Computed properties of Ti5Pt4Pd (P4/mmm)

The starting structure is a calculated one from the Alexandria database (agm003638355).

How was it computed?
The geometry is from r2SCAN (our DFT code, 500 eV cutoff) under symmetry constraints. Single-point runs followed with the hybrid HSE06 (our DFT code). Values from PBEsol (our DFT code) follow a separate relaxation.

Computing times, on virtual CPUs of a shared AMD EPYC server
Method | k-points | One run
r2SCAN (our DFT code) | 12×12×2 | 68 s on 1 CPU
r2SCAN (VASP) | 12×12×2 | not given
PBEsol (our DFT code) | 12×12×2 | 48 s on 1 CPU
OFR2 (VASP) | 12×12×2 | not given
r2SCAN+D3(BJ)-ATM+SOC (our DFT code) | 12×12×2 | 95 s on 2 CPUs
HSE06 (our DFT code) | 11×11×2 | 37 s on 8 CPUs
One run is the wall time to compute the 10-atom cell from scratch, at fixed geometry with those k-points, plus any analysis of its bands, orbitals and charges, which differs between methods.

HSE06 tends to make a metal's bands too wide and its moments too large, so a GGA is often nearer to measurement. The density of states is a broadened average over interpolated bands, and can be 20% or more from the value at the Fermi level itself.

Where are the atoms?
The crystal is tetragonal (P4/mmm). Its primitive cell in extended XYZ format, in Å:
10
Lattice="2.8057 0 0 0 2.8057 0 0 0 19.3895" pbc="T T T"
Ti 0 0 0
Ti 0 0 3.879
Ti 0 0 15.511
Ti 0 0 7.745
Ti 0 0 11.645
Pd 1.403 1.403 9.695
Pt 1.403 1.403 1.936
Pt 1.403 1.403 17.453
Pt 1.403 1.403 5.822
Pt 1.403 1.403 13.568

What does the calculation predict?
Formation energy (eV/atom): r2SCAN gives −0.884, PBEsol gives −0.860
Volume per atom (Å³): r2SCAN gives 15.26, PBEsol gives 14.96
Bulk modulus (GPa): PBEsol gives 209
Density of states at E_F (states/eV per atom): r2SCAN gives 1.03, HSE06 gives 0.80, PBEsol gives 1.04
Shear modulus (GPa): PBEsol gives 87
Debye temperature from elasticity (K): PBEsol gives 358

It has no band gap in r2SCAN, and the states at the Fermi level are mainly Ti d. It has none in HSE06 either. The force field EAM disagrees on the shear modulus, giving 34 GPa.

What is known of its stability?
At 0 K, PBEsol finds no imaginary vibration at the zone centre.